Relaxed structures: Bi3SbSe6

Films of Bi3SbSe6 with (010) faces were cut to different thicknesses. Each has the bulk's composition, and bare surfaces. Indices refer to the conventional cell of the ordered crystal (P21/m). The in-plane lattice was held at the bulk's, and all atoms relaxed.

The (010) surface of Bi3SbSe6 (P21/m), 4.1 Å film, relaxed in PBEsol (GPAW):
20
Lattice="12.1067 0.0012 0 -3.6864 11.4415 0 0 0 15.0386" pbc="T T F"
Se 8.954 3.429 5.737
Se 5.544 1.297 6.228
Se -1.272 9.974 6.186
Bi 4.117 3.774 6.594
Se 2.687 6.518 6.622
Se 8.957 6.907 6.594
Sb 11.116 2.476 6.933
Bi -0.117 6.848 6.942
Se 6.036 9.002 6.947
Bi 4.501 11.351 7.102
Bi 3.92 0.091 7.936
Se 2.384 2.44 8.092
Bi 8.537 4.595 8.097
Sb -2.696 8.967 8.106
Se -0.536 4.536 8.445
Se 5.733 4.925 8.416
Bi 4.303 7.668 8.444
Se 2.877 10.146 8.811
Se 9.693 1.469 8.853
Se -0.533 8.014 9.302

The (010) surface of Bi3SbSe6 (P21/m), 6.1 Å film, relaxed in PBEsol (GPAW):
30
Lattice="12.1067 0.0012 0 -3.6864 11.4415 0 0 0 17.0771" pbc="T T F"
Se 9.808 1.124 5.144
Bi 4.372 10.729 5.992
Se 5.227 1.776 6.43
Se 2.392 6.854 6.369
Sb -0.095 1.415 6.5
Bi 3.891 4.094 6.609
Bi -0.281 6.89 6.603
Se 8.715 7.021 6.601
Se 6.038 8.807 6.594
Se -2.229 10.818 6.561
Bi 3.92 0.603 8.539
Se 10.533 0.968 8.539
Se 2.244 2.98 8.539
Se -0.51 4.932 8.539
Bi 8.705 5.242 8.539
Se 5.459 5.323 8.539
Bi 4.064 7.959 8.539
Se -0.599 8.811 8.539
Sb 8.643 9.185 8.539
Se 3.136 10.808 8.539
Bi 3.891 4.094 10.468
Bi -0.281 6.89 10.474
Se 8.715 7.021 10.476
Se 6.038 8.807 10.483
Se -2.229 10.818 10.516
Sb -0.095 1.415 10.577
Se 5.227 1.776 10.648
Se 2.392 6.854 10.708
Bi 4.372 10.729 11.085
Se 9.808 1.124 11.933

The (010) surface of Bi3SbSe6 (P21/m), 8.2 Å film, relaxed in PBEsol (GPAW):
40
Lattice="12.1067 0.0012 0 -3.6864 11.4415 0 0 0 19.1157" pbc="T T F"
Se -2.899 10.995 6.238
Se 10.115 2.434 6.303
Se 9.311 6.923 6.316
Bi 4.701 4.328 6.439
Se 6.231 8.554 6.494
Se 3.061 6.578 6.639
Se 6.505 1.77 6.674
Bi 4.987 11.281 6.949
Bi -0.071 6.837 7.008
Se 2.832 2.791 7.595
Sb -0.089 1.478 7.814
Sb 8.529 8.987 7.777
Bi 4.506 0.586 7.993
Bi 9.117 4.437 8.212
Bi 4.688 7.519 8.622
Se 3.114 9.998 8.62
Se 6.01 4.943 8.686
Se -0.489 8.814 8.748
Se -0.278 4.835 8.834
Se 6.623 11.358 9.128
Se 1.797 0.085 9.988
Se 8.698 6.608 10.281
Se 8.91 2.628 10.367
Se 2.41 6.5 10.43
Se 5.307 1.445 10.496
Bi 3.732 3.924 10.494
Bi -0.697 7.006 10.903
Bi 3.915 10.856 11.123
Sb -0.108 2.456 11.339
Sb 8.509 9.965 11.302
Se 5.588 8.651 11.521
Bi 8.491 4.606 12.107
Bi 3.433 0.162 12.167
Se 1.915 9.673 12.442
Se 5.359 4.865 12.477
Se 2.19 2.888 12.621
Bi 3.719 7.114 12.677
Se -0.891 4.519 12.799
Se -1.694 9.008 12.813
Se 11.32 0.448 12.878
